Relaxed structures: K

The crystal structure of K was changed from bcc to fcc or hcp. The composition was held, and the atoms and the lattice relaxed within each structure's symmetry.

K (Im-3m), relaxed in RPBE (SIESTA):
{"group": "Im-3m", "cell": {"a": 5.132}, "sites": [["K", "2a", 0, 0, 0]]}

K (Fm-3m), relaxed in RPBE (SIESTA):
{"group": "Fm-3m", "cell": {"a": 6.446}, "sites": [["K", "4a", 0, 0, 0]]}

K (P63/mmc), relaxed in RPBE (SIESTA):
{"group": "P6_3/mmc", "cell": {"a": 4.52, "c": 7.585}, "sites": [["K", "2c", "1/3", "2/3", 0.25]]}
